Trigonal In4Al3PAs6 from first principles

The starting structure is that of InAs (F-43m), with 3/7 of the In replaced by Al and 1/7 of the As replaced by P in one ordered arrangement.

How was it computed?
r2SCAN: meta-GGA DFT (VASP), gave the structure
HSE06: hybrid DFT (VASP), at the r2SCAN geometry
PBEsol: plane-wave DFT (VASP), relaxed for itself

Computing times, on virtual CPUs of a shared Intel Xeon server
Method | k-points | One run
r2SCAN (VASP) | 8×8×8 | 5.3 min on 12 CPUs
PBEsol (VASP) | 8×8×8 | 3.4 min on 6 CPUs
r2SCAN+D3(BJ) (VASP) | 8×8×8 | 26 min on 8 CPUs
r2SCAN-L (VASP) | 8×8×8 | 4.6 min on 6 CPUs
HSE06 (VASP) | 5×5×5 | 91 min on 16 CPUs
One run is the wall time to compute the 14-atom cell from scratch, at fixed geometry with those k-points, plus any analysis of its bands, orbitals and charges, which differs between methods.

The formation energy's elemental references include orthorhombic P.

What does the calculation predict?
Method | Band gap (eV) | Formation energy (eV/atom) | Volume per atom (Å³) | Harmonic-mean electron mass (m_e)
r2SCAN | 0.91 | −0.466 | 25.58 | 0.074
HSE06 | 1.20 | n/a | n/a | n/a
PBEsol | 0.38 | −0.278 | 25.45 | 0.039

In r2SCAN the gap is direct; the valence edge is mainly As p; the conduction edge is mainly As s and In s.

What is known of its stability?
At 0 K, the machine-learned potential SevenNet-0 finds no imaginary vibration in a supercell of 56 atoms.

Where are the atoms?
The crystal is trigonal (R3m). Its primitive cell in POSCAR format:
In4Al3PAs6
1.0
4.1614 0 0
-2.0807 -3.6039 0
0 2.4026 -23.8786
Al P As In
3 1 6 4
Direct
0.6776 0.3552 0.0327
0.106 0.2119 0.3179
0.2514 0.5028 0.7541
0.0017 0.0034 0.0051
0.7117 0.4234 0.1351
0.4289 0.8579 0.2868
0.1401 0.2802 0.4203
0.8571 0.7141 0.5712
0.5744 0.1487 0.7231
0.2855 0.571 0.8565
0.392 0.784 0.1761
0.8204 0.6408 0.4613
0.5374 0.0748 0.6122
0.9659 0.9318 0.8976